Crystal record: ZrTaSi (P4/nmm)

This crystal was modelled from HfTaSi (P4/nmm) by replacing Hf by Zr.

How was it computed?
Our DFT code relaxed the cell in r2SCAN, with our DFT code's soft PAW datasets, plane waves to 500 eV, Gaussian smearing of 0.1 eV. A copy was also relaxed with the hybrid HSE06 (our DFT code).

Computing times, on virtual CPUs of a shared AMD EPYC server
Method | k-points | One run
r2SCAN (our DFT code) | 10×10×5 | 34 s on 1 CPU
r2SCAN (VASP) | 10×10×5 | not given
TM (VASP) | 10×10×5 | not given
SCAN (VASP) | 10×10×5 | not given
HSE06 (our DFT code) | 8×8×4 | 65 s on 2 CPUs
One run is the wall time to compute the 6-atom cell from scratch, at fixed geometry with those k-points, plus any analysis of its bands, orbitals and charges, which differs between methods.

The plasma energy is the unscreened one, from the bands' slopes on the Fermi surface, which was sampled on a fine grid of its own, and not on the k-mesh. It is not the plasmon's energy, which is shifted by transitions between bands. Among metals that have been measured, Drude fits to optical data mostly come within 10% of such values for simple and noble metals. They are up to about 40% lower for transition metals and their compounds, and lower still for strongly correlated ones. The mean over directions is a root mean square, and can be far from the value in any one direction: here the values in the basal plane and along c differ by a factor of up to 1.7. Spin-orbit coupling can matter with Ta: in tests on metals with 5d elements, it lowered the plasma energy by 5% typically and 17% at most. The product ρλ of resistivity and mean free path follows from the Fermi surface alone, which was sampled on a fine grid of its own, and not on the k-mesh. It assumes one mean free path λ for all electrons, and gives neither ρ nor λ by itself. The smaller it is, the less resistivity a thin film's or wire's surfaces add. As a guide to real films it is rough: among metals that have been measured, fits to resistivity against thickness match it for some, and are larger for most, at times tenfold. The mean over directions is a harmonic one, and can be far from the value in any one direction: here the values in the basal plane and along c differ by a factor of up to 2.3. Spin-orbit coupling can matter with Ta: in tests on W and Pt, it raised ρλ by 10 to 25%. HSE06 tends to make a metal's bands too wide and its moments too large, so a GGA is often nearer to measurement.

Where are the atoms?
The crystal is tetragonal (P4/nmm). Its primitive cell in extended XYZ format, in Å:
6
Lattice="3.8287 0 0 0 3.8287 0 0 0 7.4266" pbc="T T T"
Si 1.914 0 5.504
Si 0 1.914 1.922
Zr 1.914 0 2.683
Zr 0 1.914 4.744
Ta 0 0 0
Ta 1.914 1.914 0

What does the calculation predict?
Property | r2SCAN | HSE06
Formation energy (eV/atom) | −0.761 | −0.808
Volume per atom (Å³) | 18.14 | 18.06
Drude plasma energy (mean over directions), in eV | 4.21 | n/a
Resistivity times mean free path, ρλ (mean over directions), in 10⁻¹⁶ Ω m² | 16.8 | n/a

It has no band gap in r2SCAN, and the states at the Fermi level are mainly Zr d and Ta d. It has none in HSE06 either.

What is known of its stability?
At 0 K, PBEsol in our DFT code finds no imaginary vibration in a supercell of 600 atoms, though the machine-learned potential PET-OMAD-S finds almost no stiffness against one strain.